Crystal record: Al2S2BrI (Pmm2)

Al2S2BrI was built from Sc2S2BrI (Pmm2) by replacing Sc by Lu, then replacing Lu by Al.

We optimised the atoms and lattice with plane-wave HSE06+D3 in VASP, keeping the symmetry. We then ran the hybrid DSH+SOC (our DFT code) on the result. For comparison we relaxed it with r2SCAN+D3(BJ) (our DFT code).

Computing times, on virtual CPUs of a shared AMD EPYC server
Method | k-points | One run
HSE06+D3 (VASP) | 4×3×2 | not given
r2SCAN+D3(BJ) (our DFT code) | 7×5×4 | 48 s on 1 CPU
r2SCAN+D4 (our DFT code) | 7×5×4 | 33 s on 1 CPU
DSH+SOC (our DFT code) | 4×3×2 | 7.5 min on 1 CPU
One run is the wall time to compute the 6-atom cell from scratch, at fixed geometry with those k-points, plus any analysis of its bands, orbitals and charges, which differs between methods. One run of DSH+SOC (our DFT code) leaves out the run for its permittivity. Semilocal runs correct the energies, forces and stresses of HSE06+D3 (VASP) for a coarse k-mesh, and a single run's time leaves them out.

The formation energy's elemental references include the Br2 molecule, the I2 molecule and the S8 molecule. HSE06+D3 (VASP): In tests on layered crystals, this functional mostly had a layer's own lattice within 1%, but put the layers 2 to 3% too far apart. DSH is the doubly screened hybrid on PBE, with full exact exchange at short range, a share 1/ε∞ at long range, and a range that follows from the valence electrons' density. By the cell's electronic permittivity in r2SCAN, 1/ε∞ is 22.0%. The HSE06+D3 k-mesh is coarse, which can put its gap about 0.1 eV off.

Property | Method and value
Band gap (eV) | HSE06+D3 gives 2.65, r2SCAN+D3(BJ) gives 2.17, DSH+SOC gives 3.28
Formation energy (eV/atom) | r2SCAN+D3(BJ) gives −1.253
Volume per atom (Å³) | HSE06+D3 gives 24.76, r2SCAN+D3(BJ) gives 24.25
Highest TO phonon at Γ (cm⁻¹) | HSE06+D3 gives 408, r2SCAN+D3(BJ) gives 407

In HSE06+D3 the valence edge is mainly I p; the conduction edge is mainly Al s and S p.

At 0 K, HSE06+D3 finds no imaginary vibration at the zone centre.

{"space_group": "Pmm2 (No. 25)", "abc_angstrom": [3.572, 4.799, 8.667], "angles": [90, 90, 90], "sites": [["S", "1b", 0, 0.5, 0.0445], ["S", "1c", 0.5, 0, 0.188], ["Al", "1a", 0, 0, 0.0038], ["Al", "1d", 0.5, 0.5, 0.2294], ["Br", "1c", 0.5, 0, 0.7998], ["I", "1b", 0, 0.5, 0.4606]]}